Relaxed structures: InGaZnO4

One point defect at a time was put into InGaZnO4: O vacancy (next to 1 Ga and 3 In); Ga-on-Zn antisite. The perfect cell has 28 atoms. Its lattice was held, and the atoms relaxed.

A neutral O vacancy (next to 1 Ga and 3 In) in InGaZnO4 (R3m), 28-atom cell, relaxed in LDA (Quantum ESPRESSO):
{"group": "R3m", "cell": {"a": 6.555, "c": 25.483}, "sites": [["Ga", "3a", 0, 0, 0.7906], ["Ga", "9b", 0.0022, 0.5011, 0.7865], ["In", "3a", 0, 0, 0.0021], ["In", "9b", 0.1701, 0.3402, 0.3377], ["O", "3a", 0, 0, 0.1217], ["O", "3a", 0, 0, 0.2967], ["O", "3a", 0, 0, 0.8651], ["O", "9b", 0.0023, 0.5011, 0.7112], ["O", "9b", 0.1673, 0.3347, 0.1962], ["O", "9b", 0.1675, 0.3351, 0.6281], ["O", "9b", 0.1696, 0.3392, 0.4517], ["Zn", "3a", 0, 0, 0.2204], ["Zn", "9b", 0.0029, 0.5015, 0.2194]]}

A neutral Ga-on-Zn antisite in InGaZnO4 (R3m), 28-atom cell, relaxed in LDA (Quantum ESPRESSO):
{"group": "R3m", "cell": {"a": 6.555, "c": 25.483}, "sites": [["Ga", "3a", 0, 0, 0.218], ["Ga", "3a", 0, 0, 0.7876], ["Ga", "9b", 0.167, 0.3339, 0.1188], ["In", "3a", 0, 0, 0.0012], ["In", "9b", 0.1677, 0.3354, 0.3354], ["O", "3a", 0, 0, 0.1229], ["O", "3a", 0, 0, 0.2915], ["O", "3a", 0, 0, 0.7122], ["O", "3a", 0, 0, 0.8643], ["O", "9b", 0.0017, 0.5008, 0.2945], ["O", "9b", 0.0037, 0.5018, 0.1243], ["O", "9b", 0.0139, 0.5069, 0.8655], ["O", "9b", 0.1677, 0.3354, 0.0436], ["Zn", "9b", 0.1676, 0.3353, 0.5519]]}
